Relaxed structures: SiO2

The crystal structure of SiO2 at 1.5 GPa was changed from Fd-3m to rutile or anatase. The composition was held, and the atoms and the lattice relaxed at 1.5 GPa within each structure's symmetry.

SiO2 (P42/mnm), at 1.5 GPa, relaxed in PBE (Quantum ESPRESSO):
{"group": "P4_2/mnm", "cell": {"a": 4.228, "c": 2.688}, "sites": [["O", "4f", 0.1933, 0.8067, 0.5], ["Si", "2a", 0, 0, 0]]}

SiO2 (I41/amd), at 1.5 GPa, relaxed in PBE (Quantum ESPRESSO):
{"group": "I4_1/amd", "origin": 2, "cell": {"a": 3.522, "c": 8.495}, "sites": [["O", "8e", 0, 0.25, 0.0833], ["Si", "4a", 0, 0.25, 0.875]]}
